Relaxed structures: Co3In2Te2

In Co3In2Te2, the spins of the Co atoms were started parallel, alternating in sign from one plane of Co to the next, or absent. The atoms, the lattice and the sizes of the moments relaxed in each state.

Co3In2Te2 (R-3m), spins ferromagnetic, unstable to distortion according to a learned potential, relaxed in PBEsol:
{"group": "R-3m", "cell": {"a": 5.39, "c": 15.19}, "sites": [["Co", "9d", 0, 0.5, 0.5], ["In", "3a", 0, 0, 0], ["In", "3b", 0, 0, 0.5], ["Te", "6c", 0, 0, 0.2889]]}

Co3In2Te2 (R-3m), spins alternating (0001) planes, relaxed in PBEsol:
{"group": "R-3m", "cell": {"a": 5.402, "c": 15.044}, "sites": [["Co", "9d", 0, 0.5, 0.5], ["In", "3a", 0, 0, 0], ["In", "3b", 0, 0, 0.5], ["Te", "6c", 0, 0, 0.2888]]}

Co3In2Te2 (R-3m), no spin, relaxed in PBEsol:
{"group": "R-3m", "cell": {"a": 5.413, "c": 14.955}, "sites": [["Co", "9d", 0, 0.5, 0.5], ["In", "3a", 0, 0, 0], ["In", "3b", 0, 0, 0.5], ["Te", "6c", 0, 0, 0.2886]]}
